Computed properties of Pb7S5SeTe (Imm2)

The starting structure is that of PbS (Fm-3m), with 1/7 of the S replaced by Se and 1/7 of the S replaced by Te in one ordered arrangement.

Structure relaxed by r2SCAN in our DFT code. Relaxed separately: PBEsol (our DFT code) and the machine-learned potential MACE-MPA-0.

Computing times, on virtual CPUs of a shared AMD EPYC server
Method | k-points | One run
r2SCAN (our DFT code) | 6×6×6 | 3.2 min on 2 CPUs
r2SCAN (VASP) | 6×6×6 | not given
PBEsol (our DFT code) | 6×6×6 | 98 s on 2 CPUs
TASK (VASP) | 6×6×6 | not given
SCAN (VASP) | 6×6×6 | not given
HSE06 (VASP) | 3×3×3 | not given
MACE-MPA-0 | n/a | under 1 s on 1 CPU
One run is the wall time to compute the 14-atom cell from scratch, at fixed geometry with those k-points, plus any analysis of its bands, orbitals and charges, which differs between methods. Semilocal runs correct the energies, forces and stresses of HSE06 (VASP) for a coarse k-mesh, and a single run's time leaves them out.

The formation energy's elemental references include the S8 molecule.

Property | Method and value
Formation energy (eV/atom) | r2SCAN gives −0.636, PBEsol gives −0.505, MACE-MPA-0 gives −0.509

The polar vibrations of monochalcogenides of Ge, Sn or Pb are sensitive to the pseudopotential, the basis and, with a narrow gap or none, the k-mesh. Under one functional, two programs can differ on them by tens of cm⁻¹, and even on whether the cell is stable, so a difference between methods needn't come from the functional. At 0 K, PBEsol finds a vibration that is very soft or unstable.

The crystal is orthorhombic (Imm2). Its primitive cell in POSCAR format:
Pb7S5SeTe
1.0
-4.2936 0 0
0 -6.1116 0
-2.1468 -3.0558 15.1366
S Se Te Pb
5 1 1 7
Direct
0.9997 0.4997 0.0006
0.565 0.065 0.87
0.1391 0.6391 0.7218
0.2852 0.7852 0.4296
0.427 0.927 0.1461
0.8597 0.3597 0.2806
0.7104 0.2104 0.5793
0.9991 0.9991 0.0018
0.5745 0.5745 0.851
0.1342 0.1342 0.7315
0.7189 0.7189 0.5622
0.2912 0.2912 0.4176
0.8605 0.8605 0.279
0.4355 0.4355 0.129